Relaxed structures: Ge3Sn3N8

Biaxial strain was applied to Ge3Sn3N8 in the (0001) plane. Positive strain is tensile. Indices refer to the conventional cell of the ordered crystal (P-6). The atoms and the rest of the lattice relaxed, so that the only stress is the imposed one.

Ge3Sn3N8 (P-6), -2.4% biaxial strain in the (0001) plane, relaxed in PBE (VASP):
{"group": "P-6", "cell": {"a": 8.307, "c": 3.301}, "sites": [["Ge", "3j", 0.0854, 0.5943, 0], ["N", "1b", 0, 0, 0.5], ["N", "1c", "1/3", "2/3", 0], ["N", "3j", 0.3971, 0.0576, 0], ["N", "3k", 0.0375, 0.6784, 0.5], ["Sn", "3k", 0.2732, 0.0846, 0.5]]}

Ge3Sn3N8 (P-6), -1.2% biaxial strain in the (0001) plane, relaxed in PBE (VASP):
{"group": "P-6", "cell": {"a": 8.41, "c": 3.29}, "sites": [["Ge", "3j", 0.4192, 0.2564, 0], ["N", "1d", "1/3", "2/3", 0.5], ["N", "1e", "2/3", "1/3", 0], ["N", "3j", 0.2826, 0.0035, 0], ["N", "3k", 0.3672, 0.3367, 0.5], ["Sn", "3k", 0.1508, 0.3936, 0.5]]}

Ge3Sn3N8 (P-6), +1.2% biaxial strain in the (0001) plane, relaxed in PBE (VASP):
{"group": "P-6", "cell": {"a": 8.614, "c": 3.266}, "sites": [["Ge", "3j", 0.0862, 0.5803, 0], ["N", "1b", 0, 0, 0.5], ["N", "1c", "1/3", "2/3", 0], ["N", "3j", 0.3685, 0.0376, 0], ["N", "3k", 0.0259, 0.6533, 0.5], ["Sn", "3k", 0.2719, 0.0999, 0.5]]}

Ge3Sn3N8 (P-6), +2.4% biaxial strain in the (0001) plane, relaxed in PBE (VASP):
{"group": "P-6", "cell": {"a": 8.716, "c": 3.252}, "sites": [["Ge", "3j", 0.4196, 0.2433, 0], ["N", "1d", "1/3", "2/3", 0.5], ["N", "1e", "2/3", "1/3", 0], ["N", "3j", 0.0047, 0.3053, 0], ["N", "3k", 0.3561, 0.3137, 0.5], ["Sn", "3k", 0.1652, 0.3956, 0.5]]}

Ge3Sn3N8 (P-6), +2.4% biaxial strain in the (0001) plane, other dimensions held, relaxed in PBE (VASP):
{"group": "P-6", "cell": {"a": 8.716, "c": 3.278}, "sites": [["Ge", "3j", 0.4192, 0.2421, 0], ["N", "1d", "1/3", "2/3", 0.5], ["N", "1e", "2/3", "1/3", 0], ["N", "3j", 0.006, 0.307, 0], ["N", "3k", 0.3552, 0.3114, 0.5], ["Sn", "3k", 0.1656, 0.3952, 0.5]]}
